Relaxed structures: LiAsSe2

Superlattices of LiAsSe2 and NaAsSe2 were built with (001) interfaces. Each has n planes of Li and then n of Na, and n was varied. Each stands free: its atoms and lattice relaxed, so the two kinds of layer share one in-plane lattice. The two pure crystals are given unstrained, in the same structure.

LiAsSe2 (Cm), unstable to distortion according to a learned potential, relaxed in PBEsol (VASP):
{"group": "Cm", "cell": {"a": 5.443, "b": 5.363, "c": 5.647, "beta": 93.22}, "sites": [["As", "2a", 0.204, 0, 0.5681], ["Li", "2a", 0.249, 0.5, 0.0025], ["Se", "2a", 0.2477, 0.5, 0.4832], ["Se", "2a", 0.2526, 0, 0.9833]]}

NaLiAs2Se4 (Cm), 2 + 2 superlattice, unstable to distortion according to a learned potential, relaxed in PBEsol (VASP):
{"group": "Cm", "cell": {"a": 5.588, "b": 5.482, "c": 23.529, "beta": 93.79}, "sites": [["As", "2a", 0.192, 0, 0.8811], ["As", "2a", 0.1932, 0, 0.1443], ["As", "2a", 0.2025, 0, 0.6421], ["As", "2a", 0.2052, 0, 0.4044], ["Li", "2a", 0.251, 0.5, 0.7454], ["Li", "2a", 0.254, 0.5, 0.5073], ["Na", "2a", 0.2458, 0.5, 0.9956], ["Na", "2a", 0.2471, 0.5, 0.2579], ["Se", "2a", 0.2414, 0, 0.9803], ["Se", "2a", 0.2429, 0, 0.2433], ["Se", "2a", 0.2507, 0.5, 0.8597], ["Se", "2a", 0.2512, 0.5, 0.1231], ["Se", "2a", 0.2574, 0, 0.7413], ["Se", "2a", 0.2582, 0.5, 0.6224], ["Se", "2a", 0.2596, 0.5, 0.3855], ["Se", "2a", 0.261, 0, 0.5035]]}
